Relaxed structures: Ti2Nb2In

Films of Ti2Nb2In were cut with (010) or (110) faces. Each has the bulk's composition, and bare surfaces. Indices refer to the conventional cell of the ordered crystal (C2/m). The in-plane lattice was held at the bulk's, and all atoms relaxed.

Ti2Nb2In (C2/m), relaxed in PBEsol:
{"group": "C2/m", "cell": {"a": 13.947, "b": 4.427, "c": 2.89, "beta": 93.66}, "sites": [["In", "2a", 0, 0, 0], ["Nb", "4i", 0.2073, 0, 0.8528], ["Ti", "4i", 0.1061, 0.5, 0.482]]}

The (010) surface of Ti2Nb2In (C2/m), 11.1 Å film, relaxed in r2SCAN:
25
Lattice="2.9198 -0.0151 0 -0.9781 14.048 0 0 0 21.8586" pbc="T T F"
In -0.489 7.024 6.424
Ti 1.393 1.574 6.517
Ti 0.548 12.459 6.517
Nb 0.294 4.067 6.551
Nb 1.648 9.966 6.551
In 0 0 8.676
Nb 2.352 2.865 8.692
Ti 1.267 5.502 8.655
Ti 0.675 8.531 8.655
Nb -0.41 11.168 8.692
Ti 1.363 1.488 10.929
Nb 0.217 4.132 10.929
In -0.489 7.024 10.929
Nb 1.725 9.901 10.929
Ti 0.579 12.545 10.929
In 0 0 13.183
Nb 2.352 2.865 13.166
Ti 1.267 5.502 13.203
Ti 0.675 8.531 13.203
Nb -0.41 11.168 13.166
Ti 1.393 1.574 15.341
Nb 0.294 4.067 15.307
Nb 1.648 9.966 15.307
Ti 0.548 12.459 15.341
In -0.489 7.024 15.434

The (010) surface of Ti2Nb2In (C2/m), 11.1 Å film, relaxed in PBEsol:
25
Lattice="2.8895 0.0001 0 -0.8954 13.9169 0 0 0 21.8586" pbc="T T F"
In -0.448 6.958 6.458
Ti 1.385 1.556 6.566
Nb 0.317 4.032 6.593
Nb 1.677 9.885 6.593
Ti 0.61 12.361 6.566
In 0 0 8.702
Nb 2.343 2.851 8.715
Ti 1.256 5.459 8.675
Ti 0.738 8.458 8.675
Nb -0.348 11.066 8.715
Ti 1.361 1.479 10.929
Nb 0.235 4.091 10.929
In -0.448 6.958 10.929
Nb 1.759 9.826 10.929
Ti 0.633 12.438 10.929
Nb 2.343 2.851 13.144
Nb -0.348 11.066 13.144
In 0 0 13.156
Ti 1.256 5.459 13.183
Ti 0.738 8.458 13.183
Ti 1.385 1.556 15.293
Nb 0.317 4.032 15.266
Nb 1.677 9.885 15.266
Ti 0.61 12.361 15.293
In -0.448 6.958 15.4

The (110) surface of Ti2Nb2In (C2/m), 12.7 Å film, relaxed in r2SCAN:
15
Lattice="2.9198 -0.0144 0 -0.489 7.3711 0 0 0 24.7666" pbc="T T F"
Ti 1.435 0.932 6.626
Nb 0.244 3.209 7.28
In 2.386 6.022 8.032
Nb 2.3 1.411 9.016
Ti 1.167 3.941 9.759
Ti 0.794 6.76 10.701
Nb 0.157 1.877 11.506
In 2.444 4.644 12.383
Nb 2.3 0.054 13.26
Ti 1.175 2.542 14.066
Ti 0.801 5.361 15.008
Nb 0.157 0.52 15.751
In 2.502 3.266 16.735
Nb 1.724 6.093 17.487
Ti 1.022 0.999 18.141

The (110) surface of Ti2Nb2In (C2/m), 12.7 Å film, relaxed in PBEsol:
15
Lattice="2.8895 0.0001 0 -0.4477 7.3022 0 0 0 24.7666" pbc="T T F"
Ti 1.376 0.939 6.679
Nb 0.253 3.197 7.346
In 2.353 5.981 8.064
Nb 2.276 1.417 9.043
Ti 1.142 3.92 9.787
Ti 0.822 6.704 10.715
Nb 0.165 1.86 11.522
In 2.442 4.614 12.383
Nb 2.277 0.066 13.245
Ti 1.172 2.524 14.052
Ti 0.852 5.308 14.98
Nb 0.166 0.509 15.723
In 2.53 3.247 16.702
Nb 1.741 6.03 17.421
Ti 1.066 0.987 18.088
